Orthorhombic Pd6AgGa2 from first principles

Pd6AgGa2 was built from Pd6CuAl2 (Fmmm) by replacing Cu by Ag, then replacing Al by Ga.

How was it computed?
Structure relaxed by r2SCAN in our DFT code. Relaxed separately: the hybrid HSE06 (our DFT code), PBEsol (our DFT code) and the machine-learned potential MACE-MPA-0.

Computing times, on virtual CPUs of a shared AMD EPYC server
Method | k-points | One run
r2SCAN (our DFT code) | 9×9×9 | 1.9 min on 1 CPU
PBEsol (our DFT code) | 9×9×9 | 95 s on 1 CPU
MS2 (VASP) | 9×9×9 | not given
SCAN+rVV10 (VASP) | 9×9×9 | not given
HSE06 (our DFT code) | 9×9×9 | 50 s on 16 CPUs
MACE-MPA-0 | n/a | under 1 s on 1 CPU
PBEsol+DMFT (w2dynamics) | 10×10×10 | not given
One run is the wall time to compute the 9-atom cell from scratch, at fixed geometry with those k-points, plus any analysis of its bands, orbitals and charges, which differs between methods. DMFT's k-points and times are for primitive cells, which can have fewer atoms, and one run covers its bands and all the iterations of its loop.

HSE06 tends to make a metal's bands too wide and its moments too large, so a GGA is often nearer to measurement. The density of states is a broadened average over interpolated bands, and can be 20% or more from the value at the Fermi level itself.

Where are the atoms?
data_Pd6AgGa2
_symmetry_space_group_name_H-M 'Fmmm'
_symmetry_Int_Tables_number 69
_cell_length_a 4.222
_cell_length_b 10.098
_cell_length_c 12.616
_cell_angle_alpha 90
_cell_angle_beta 90
_cell_angle_gamma 90
loop_
_atom_site_label
_atom_site_fract_x
_atom_site_fract_y
_atom_site_fract_z
Ga1 0 0 0.343
Ag1 0 0 0
Pd1 0 0.3353 0
Pd2 0 0.1519 0.1745

What does the calculation predict?
Property | r2SCAN | HSE06 | PBEsol | MACE-MPA-0
Formation energy (eV/atom) | −0.414 | −0.551 | −0.414 | −0.402
Volume per atom (Å³) | 14.94 | 15.03 | 14.61 | 15.45
Bulk modulus (GPa) | 161 | n/a | 176 | 137
Density of states within 0.4 eV of E_F (states/eV per atom) | 0.34 | 0.26 | 0.38 | n/a
Shear modulus (GPa) | 45 | n/a | 50 | 39
Debye temperature from elasticity (K) | 277 | n/a | 289 | 258

It has no band gap in r2SCAN. It has none in HSE06 either. Dynamical mean-field theory (PBEsol+DMFT in w2dynamics; U = 5.1 eV and J = 0.7 eV on Pd d) describes the paramagnet at 600 K. Such results depend on U and J. The paramagnet is a Fermi liquid. It has a mass enhancement of 1.0 and no large unscreened d moment.

What is known of its stability?
At 0 K, PBEsol finds no imaginary vibration at the zone centre.